Monoclinic NaAg2Bi3ZrS8 from first principles

This crystal was derived from Ag3Bi3ZrS8 (R-3m) by replacing 33.3% of the Ag by Na in an ordered pattern.

How was it computed?
The geometry is from HSE06 (VASP, 450 eV cutoff) under symmetry constraints. Values from r2SCAN (VASP) and the machine-learned potential MACE-MPA-0 follow a separate relaxation.

Computing times, on virtual CPUs of a shared Intel Xeon server
Method | k-points | One run
HSE06 (VASP) | 2×2×2 | 8.9 min on 16 CPUs
r2SCAN (VASP) | 4×4×4 | 4.3 min on 8 CPUs
mBEEF (VASP) | 4×4×4 | 5.8 min on 4 CPUs
r2SCAN+rVV10 (VASP) | 4×4×4 | 9.4 min on 2 CPUs
B1WC (VASP) | 2×2×2 | 5.4 min on 16 CPUs
MACE-MPA-0 | n/a | under 1 s on 1 CPU
One run is the wall time to compute the 15-atom cell from scratch, at fixed geometry with those k-points, plus any analysis of its bands, orbitals and charges, which differs between methods. Semilocal runs correct the energies, forces and stresses of HSE06 (VASP) and B1WC (VASP) for a coarse k-mesh, and a single run's time leaves them out.

Spin-orbit coupling is left out of the properties listed below, though the crystal holds Bi. The formation energy's elemental references include the S8 molecule. The HSE06 k-mesh is coarse, which can put its gap about 0.05 eV off.

What does the calculation predict?
Property | HSE06 | r2SCAN | MACE-MPA-0
Band gap (eV) | 1.59 | 1.15 | n/a
Formation energy (eV/atom) | −0.685 | −0.756 | −0.625
Volume per atom (Å³) | 23.78 | 23.65 | 24.30
Bulk modulus (GPa) | n/a | n/a | 44

In HSE06 the gap is indirect; the valence edge is mainly S p and Ag d; the conduction edge is mainly Bi p, Ag s and S s. PBEsol in the program VASP disagrees on the band gap, giving 0.68 eV. WC in the program GPAW disagrees on the band gap, giving 0.69 eV.

What is known of its stability?
At 0 K, MACE-MPA-0 finds no imaginary vibration at the zone centre.

Where are the atoms?
data_NaAg2Bi3ZrS8
_symmetry_space_group_name_H-M 'C2/m'
_symmetry_Int_Tables_number 12
_cell_length_a 13.795
_cell_length_b 7.923
_cell_length_c 7.947
_cell_angle_alpha 90
_cell_angle_beta 124.79
_cell_angle_gamma 90
loop_
_atom_site_label
_atom_site_fract_x
_atom_site_fract_y
_atom_site_fract_z
S1 0.7473 0 0.251
S2 0.4973 0.2673 0.2252
S3 0.2296 0 0.229
Zr1 0 0 0
Na1 0 0 0.5
Ag1 0.25 0.25 0.5
Bi1 0 0.5 0
Bi2 0.25 0.25 0